Monoclinic La2Ag3Zn from first principles

The starting structure is a calculated one from the Open Quantum Materials Database.

How was it computed?
We optimised the atoms and lattice with plane-wave r2SCAN in our DFT code, keeping the symmetry. For comparison we relaxed it with the hybrid HSE06 (our DFT code).

Computing times, on virtual CPUs of a shared AMD EPYC server
Method | k-points | One run
r2SCAN (our DFT code) | 8×8×6 | 2.1 min on 1 CPU
r2SCAN+SOC (our DFT code) | 8×8×6 | 2.6 min on 2 CPUs
HSE06 (our DFT code) | 7×7×5 | 80 s on 6 CPUs
One run is the wall time to compute the 6-atom cell from scratch, at fixed geometry with those k-points, plus any analysis of its bands, orbitals and charges, which differs between methods.

The plasma energy is the unscreened one, from the bands' slopes on the Fermi surface, which was sampled on a fine grid of its own, and not on the k-mesh. It is not the plasmon's energy, which is shifted by transitions between bands. Among metals that have been measured, Drude fits to optical data mostly come within 10% of such values for simple and noble metals. They are up to about 40% lower for transition metals and their compounds, and lower still for strongly correlated ones. The mean over directions is a root mean square. The resistivity is only the part that phonons cause in a perfect, ordered crystal, by the Boltzmann equation with harmonic phonons and no thermal expansion. In tests, half of 74 compounds measured 1.1 to 2 times r2SCAN's value, or 1.2 to 2.1 times PBEsol's, in part from their defects. A quarter measured more, carbides often several times as much, and a few about a third less than was computed. The mean over directions is the inverse of the mean conductivity, and is near a polycrystal's value. HSE06 tends to make a metal's bands too wide and its moments too large, so a GGA is often nearer to measurement.

Where are the atoms?
data_La2Ag3Zn
_symmetry_space_group_name_H-M 'Cm'
_symmetry_Int_Tables_number 8
_cell_length_a 10.914
_cell_length_b 4.775
_cell_length_c 7.335
_cell_angle_alpha 90
_cell_angle_beta 131.73
_cell_angle_gamma 90
loop_
_atom_site_label
_atom_site_fract_x
_atom_site_fract_y
_atom_site_fract_z
Zn1 0.298 0 0.5941
Ag1 0.643 0 0.4326
Ag2 0.6215 0 0.8318
Ag3 0.3035 0 0.0042
La1 0.0019 0 0.0017
La2 0.9342 0 0.4289

What does the calculation predict?
Method | Formation energy (eV/atom) | Volume per atom (Å³) | Resistivity from phonons at 300 K (mean over directions), in μΩ cm | Drude plasma energy (mean over directions), in eV
r2SCAN | −0.326 | 23.77 | 55.2 | 3.67
HSE06 | −0.324 | 24.31 | n/a | n/a

It has no band gap in r2SCAN. It has none in HSE06 either.

What is known of its stability?
At 0 K, r2SCAN finds no imaginary vibration in a supercell of 108 atoms. VdW-DF2 in the program VASP relaxes the crystal into a higher symmetry, or very nearly so.